Trigonal In5Ga2SbAs6 from first principles

In5Ga2SbAs6 was modelled from In5Ga2PAs6 (R3m; itself made from InAs by substitution) by replacing P by Sb.

The geometry is from PBEsol (VASP, 520 eV cutoff) under symmetry constraints. Values from the machine-learned potential PET-OMAD-S follow a separate relaxation.

Computing times, on virtual CPUs of a shared server
Method | k-points | One run
PBEsol (VASP) | 7×7×7 | 1.9 min on 16 CPUs
r2SCAN (VASP) | 7×7×7 | 19 min on 12 CPUs
PET-OMAD-S | n/a | under 1 s on 1 CPU
One run is the wall time to compute the 14-atom cell from scratch, at fixed geometry with those k-points, plus any analysis of its bands, orbitals and charges, which differs between methods.

Trigonal, R3m (No. 160, hexagonal axes), with a = 4.264 Å, c = 73.433 Å
Sb 3a (0, 0, 0.5728)
Ga 3a (0, 0, 0.7482), 3a (0, 0, 0.0385)
As 3a (0, 0, 0.0049), 3a (0, 0, 0.2901), 3a (0, 0, 0.8543), 3a (0, 0, 0.1395), 3a (0, 0, 0.4245), 3a (0, 0, 0.7146)
In 3a (0, 0, 0.3261), 3a (0, 0, 0.6111), 3a (0, 0, 0.8898), 3a (0, 0, 0.1752), 3a (0, 0, 0.4604)

Ga has 4 As at 2.46 to 2.56 Å.

Formation energy (eV/atom): PBEsol gives −0.171, PET-OMAD-S gives −0.174
Volume per atom (Å³): PBEsol gives 27.52, PET-OMAD-S gives 27.54
Bulk modulus (GPa): PET-OMAD-S gives 52

It has no band gap in PBEsol.

At 0 K, PET-OMAD-S finds no imaginary vibration in a supercell of 56 atoms.